Relaxed structures: ScGaN2

In ScGaN2, every Sc atom was replaced by Al, Y or Sb. Each began in the structure of ScGaN2, and the atoms and the lattice relaxed within its symmetry.

SbGaN2 (P-4m2), unstable to distortion according to a learned potential, relaxed in PBE (VASP):
{"group": "P-4m2", "cell": {"a": 3.404, "c": 5.214}, "sites": [["Ga", "1c", 0.5, 0.5, 0.5], ["N", "2g", 0, 0.5, 0.2983], ["Sb", "1a", 0, 0, 0]]}

YGaN2 (P-4m2), held on the lattice of ScGaN2, relaxed in PBE (VASP):
{"group": "P-4m2", "cell": {"a": 3.348, "c": 4.722}, "sites": [["Ga", "1c", 0.5, 0.5, 0.5], ["N", "2g", 0, 0.5, 0.2882], ["Y", "1a", 0, 0, 0]]}
